Computed properties of VMnIrCo (Pmmm)

VMnIrCo was modelled from VMnIrRh (Pmmm) by replacing Rh by Co.

Structure relaxed by PBEsol in the program VASP. Relaxed separately: LDA (our DFT code).

Computing times, on virtual CPUs of a shared AMD EPYC server
Method | k-points | One run
PBEsol (VASP) | 11×10×10 | not given
LDA (our DFT code) | 11×10×10 | 36 s on 1 CPU
PBEsol+DMFT (w2dynamics) | 14×14×14 | not given
One run is the wall time to compute the 4-atom cell from scratch, at fixed geometry with those k-points, plus any analysis of its bands, orbitals and charges, which differs between methods. DMFT's k-points and times are for primitive cells, which can have fewer atoms, and one run covers its bands and all the iterations of its loop.

In a related crystal, the magnetocrystalline anisotropy (positive for an easy axis) still moved with levels on about a quarter more k-points along each axis than its usual fine mesh. The formation energy's elemental references include antiferromagnetic fcc Mn. The anisotropy is the energy with the spins across an axis, as a mean over such directions, less that with them along it. Here that axis is the orthorhombic axis of 3.64 Å. It is the spin-orbit part alone, with no dipolar or shape energy, for a perfectly ordered crystal at 0 K, from the magnetic force theorem on a finer k-mesh than the one listed (in the first method, 18×18×18). In tests on 17 metals, PBEsol gave the measured sign for 16, but came within a factor of two for only 10. Bulk VMnIrCo was computed with parallel spins. At its relaxed geometry under PBEsol, the lower of two antiparallel starts ends about 25 meV per magnetic atom higher, and no other order was tried.

The crystal is orthorhombic, Pmmm (No. 47), with a = 3.614 Å, b = 3.623 Å, c = 3.636 Å. Its sites are V 1a (0, 0, 0); Mn 1g (0, 1/2, 1/2); Co 1d (1/2, 0, 1/2); Ir 1f (1/2, 1/2, 0).

Property | PBEsol | LDA
Formation energy (eV/atom) | −0.306 | −0.302
Spin moment per atom (μB) | 0.32 | 0.25
Volume per atom (Å³) | 11.90 | 11.54
Magnetocrystalline anisotropy (positive for an easy axis), in meV/atom | −0.183 | −0.086

It has no band gap in PBEsol. r2SCAN+rVV10 in our DFT code has no result, as it relaxes the crystal to another structure. The hybrid HSE06 in our DFT code has no result, as its electronic state failed the program's own checks. Dynamical mean-field theory (PBEsol+DMFT in w2dynamics; U = 7.3 eV and J = 0.88 eV on Co d; U = 6 eV and J = 0.76 eV on Mn d; U = 4.9 eV and J = 0.64 eV on V d) describes the paramagnet at 600 K. Such results depend on U and J. The paramagnet is a metal whose quasiparticles are damped, so its mass enhancement is rough. It has a mass enhancement of 2.2 and unscreened d moments of up to 1.3 μB.

At 0 K, PBEsol in our DFT code finds no imaginary vibration at the zone centre.